Relaxed structures: InGa3N4

The amount of Si in InGa3N4 was varied, by putting it in place of one Ga atom (site 3 of 3) in cells of 32 and 16 atoms. In each cell the atoms and the lattice relaxed.

InGa3N4 (Pm), relaxed in PBEsol (VASP):
{"group": "Pm", "cell": {"a": 5.321, "b": 3.26, "c": 5.685, "beta": 90.12}, "sites": [["Ga", "1a", 0.0008, 0, 0.3274], ["Ga", "1b", 0.5031, 0.5, 0.1664], ["Ga", "1b", 0.9987, 0.5, 0.8397], ["In", "1a", 0.4998, 0, 0.6645], ["N", "1a", 0.0957, 0, 0.6648], ["N", "1a", 0.6327, 0, 0.3126], ["N", "1b", 0.131, 0.5, 0.1679], ["N", "1b", 0.6381, 0.5, 0.8567]]}

Si substituting for Ga (site 3 of 3) in InGa3N4 (Pm), 8.33% Si, relaxed in PBEsol (VASP):
32
Lattice="-5.329 0 5.6604 5.3469 0 5.6772 -5.3379 6.4981 -0.0084" pbc="T T T"
N -1.769 1.625 0.794
N 0.469 0.142 1.811
In -2.661 3.231 1.897
Ga 0.004 0.034 3.812
Ga 0.004 3.215 3.812
Ga -5.341 3.264 3.819
N -1.954 0.013 3.9
N -1.954 3.236 3.9
N -1.957 6.496 3.89
Ga -2.65 1.625 4.749
N 0.743 1.625 4.737
Ga 2.721 1.625 4.725
Ga -7.989 4.875 4.706
N -4.632 4.893 4.687
Ga -2.651 4.872 4.715
N -4.681 1.625 4.877
N -1.9 1.625 6.489
N -7.267 4.868 6.472
Ga -5.346 4.869 6.549
N -1.929 4.879 6.48
Si -5.347 1.625 6.569
Ga 0.009 1.625 6.593
Ga -0.008 4.878 6.558
N -4.86 3.107 7.471
In -2.672 0.005 7.562
In 2.685 0.018 7.574
In -2.672 3.244 7.562
N 0.533 3.26 7.587
N -4.805 6.487 7.579
Ga -5.332 6.483 9.487
N -1.948 3.251 9.558
N -4.623 4.854 10.355

Si substituting for Ga (site 3 of 3) in InGa3N4 (Pm), 16.7% Si, relaxed in PBEsol (VASP):
16
Lattice="-5.3529 3.2334 -0.0137 5.3529 3.2334 0.0137 -0.0146 3.2334 -5.6399" pbc="T T T"
N -1.776 4.85 -4.881
N 3.401 4.85 -4.79
Si -0.037 4.85 -4.74
Ga -0.037 8.084 -4.74
N 0.449 3.371 -3.824
N 0.449 6.329 -3.824
In -2.711 6.423 -3.76
In 2.642 6.511 -3.746
N -1.961 3.244 -1.768
N 3.392 3.222 -1.754
Ga -0.011 3.262 -1.838
Ga -0.011 6.438 -1.838
Ga -2.673 4.85 -0.922
N 0.738 4.85 -0.932
Ga 2.725 4.85 -0.949
N 0.658 1.617 -0.801
